Relaxed structures: Ca4In4SbAs3

One point defect at a time was put into Ca4In4SbAs3: Sb-on-Ca antisite (site 1 of 2); Ca vacancy (site 2 of 2); As vacancy. The perfect cell has 24 atoms. Its lattice was held, and the atoms relaxed.

A neutral Sb-on-Ca antisite (site 1 of 2) in Ca4In4SbAs3 (R3m), 24-atom cell, relaxed in PBEsol:
24
Lattice="8.3672 0 0 -4.1836 -7.2462 0 -4.1836 -2.4154 -10.9331" pbc="T T T"
In -0.142 -4.749 -8.901
In -6.427 -8.705 -8.829
In -1.984 -8.516 -8.81
In -4.042 -4.574 -8.829
Sb 2.124 -6.057 -7.677
As -2.12 -6.037 -7.5
As -0.016 -2.392 -7.5
As 4.127 -2.383 -7.166
Ca -0.078 -4.786 -5.72
Ca -2.168 -8.41 -5.49
Ca -4.145 -4.837 -5.538
Ca -2.067 -1.238 -5.538
In -4.309 -7.173 -3.365
In 0.146 -7.012 -3.408
In 1.962 -3.867 -3.408
In -2.012 -3.669 -3.348
Sb 2.171 -1.253 -2.087
As 4.186 -4.784 -2.03
As 6.236 -1.233 -2.03
As -0.045 -4.805 -1.753
Sb 0.158 -0.091 -0.16
Ca 0.109 -7.232 -0.085
Ca 2.134 -3.724 -0.085
Ca 6.203 -3.581 -0.073

A neutral Ca vacancy (site 2 of 2) in Ca4In4SbAs3 (R3m), 24-atom cell, relaxed in PBEsol:
{"group": "R3m", "cell": {"a": 8.367, "c": 32.799}, "sites": [["As", "9b", 0.0068, 0.5034, 0.3962], ["As", "9b", 0.1669, 0.3337, 0.2259], ["Ca", "3a", 0, 0, 0.5021], ["Ca", "9b", 0.1709, 0.3418, 0.3374], ["Ca", "9b", 0.1755, 0.3511, 0.836], ["In", "3a", 0, 0, 0.0952], ["In", "3a", 0, 0, 0.5997], ["In", "9b", 0.1727, 0.3453, 0.9368], ["In", "9b", 0.177, 0.354, 0.438], ["Sb", "3a", 0, 0, 0.3978], ["Sb", "3a", 0, 0, 0.8932]]}

A neutral As vacancy in Ca4In4SbAs3 (R3m), 24-atom cell, relaxed in PBEsol:
23
Lattice="8.3672 0 0 -4.1836 -7.2462 0 -4.1836 -2.4154 -10.9331" pbc="T T T"
In -4.038 -4.747 -8.866
In -6.25 -8.73 -8.834
In -2.019 -8.412 -8.767
In -0.227 -4.671 -8.834
Sb 2.066 -6.054 -7.602
As -2.116 -6.049 -7.35
As 4.162 -2.431 -7.35
Ca 2.032 -8.468 -5.58
Ca -0.042 -4.875 -5.58
Ca -4.175 -4.826 -5.554
Ca -1.987 -8.393 -5.463
In -4.311 -7.251 -3.434
In 0.183 -7.14 -3.359
In 2.023 -3.731 -3.434
In -2.049 -3.599 -3.352
As 4.175 -4.836 -2.107
Sb 2.128 -1.187 -2.096
As -0.023 -4.812 -1.932
As 6.28 -1.237 -1.932
Ca 4.145 -7.19 -0.177
Ca 2.121 -3.685 -0.177
Ca 0.074 -7.204 -0.113
Ca 6.193 -3.67 -0.04
